Relaxed structures: BaSrZr2O6

Shear strain was applied to BaSrZr2O6 between [100] and [001]. The strain is the decrease of the right angle between them, in hundredths of a radian. Indices refer to the conventional cell of the ordered crystal (P4/mmm). On the cubic axes of the simpler crystal in which Sr and Ba aren't told apart, [001] is of the type <100> and [100] is of the type <110>. Only the atoms relaxed in the strained cells.

BaSrZr2O6 (P4/mmm), +1.8% shear strain between [100] and [001], relaxed in r2SCAN (VASP):
{"group": "P2/m", "cell": {"a": 4.177, "b": 5.91, "c": 5.911, "beta": 91.03}, "sites": [["Ba", "1f", 0, 0.5, 0.5], ["O", "1b", 0, 0.5, 0], ["O", "1c", 0, 0, 0.5], ["O", "4o", 0.4988, 0.2472, 0.2472], ["Sr", "1a", 0, 0, 0], ["Zr", "1e", 0.5, 0.5, 0], ["Zr", "1g", 0.5, 0, 0.5]]}

BaSrZr2O6 (P4/mmm), +1.8% shear strain between [100] and [001], relaxed in PBEsol (Quantum ESPRESSO):
{"group": "P2/m", "cell": {"a": 4.156, "b": 5.881, "c": 5.881, "beta": 91.03}, "sites": [["Ba", "1f", 0, 0.5, 0.5], ["O", "1b", 0, 0.5, 0], ["O", "1c", 0, 0, 0.5], ["O", "4o", 0.4986, 0.247, 0.247], ["Sr", "1a", 0, 0, 0], ["Zr", "1e", 0.5, 0.5, 0], ["Zr", "1g", 0.5, 0, 0.5]]}

BaSrZr2O6 (P4/mmm), +3.6% shear strain between [100] and [001], relaxed in r2SCAN (VASP):
{"group": "P2/m", "cell": {"a": 4.178, "b": 5.91, "c": 5.911, "beta": 92.06}, "sites": [["Ba", "1f", 0, 0.5, 0.5], ["O", "1b", 0, 0.5, 0], ["O", "1c", 0, 0, 0.5], ["O", "4o", 0.4976, 0.2472, 0.2471], ["Sr", "1a", 0, 0, 0], ["Zr", "1e", 0.5, 0.5, 0], ["Zr", "1g", 0.5, 0, 0.5]]}

BaSrZr2O6 (P4/mmm), +3.6% shear strain between [100] and [001], relaxed in PBEsol (Quantum ESPRESSO):
{"group": "P2/m", "cell": {"a": 4.157, "b": 5.881, "c": 5.882, "beta": 92.06}, "sites": [["Ba", "1f", 0, 0.5, 0.5], ["O", "1b", 0, 0.5, 0], ["O", "1c", 0, 0, 0.5], ["O", "4o", 0.4973, 0.247, 0.247], ["Sr", "1a", 0, 0, 0], ["Zr", "1e", 0.5, 0.5, 0], ["Zr", "1g", 0.5, 0, 0.5]]}

BaSrZr2O6 (P4/mmm), +5.4% shear strain between [100] and [001], relaxed in r2SCAN (VASP):
{"group": "P2/m", "cell": {"a": 4.178, "b": 5.91, "c": 5.912, "beta": 93.09}, "sites": [["Ba", "1f", 0, 0.5, 0.5], ["O", "1b", 0, 0.5, 0], ["O", "1c", 0, 0, 0.5], ["O", "4o", 0.4965, 0.2471, 0.2471], ["Sr", "1a", 0, 0, 0], ["Zr", "1e", 0.5, 0.5, 0], ["Zr", "1g", 0.5, 0, 0.5]]}

BaSrZr2O6 (P4/mmm), +5.4% shear strain between [100] and [001], relaxed in PBEsol (Quantum ESPRESSO):
{"group": "P2/m", "cell": {"a": 4.158, "b": 5.881, "c": 5.883, "beta": 93.09}, "sites": [["Ba", "1f", 0, 0.5, 0.5], ["O", "1b", 0, 0.5, 0], ["O", "1c", 0, 0, 0.5], ["O", "4o", 0.4959, 0.247, 0.2469], ["Sr", "1a", 0, 0, 0], ["Zr", "1e", 0.5, 0.5, 0], ["Zr", "1g", 0.5, 0, 0.5]]}
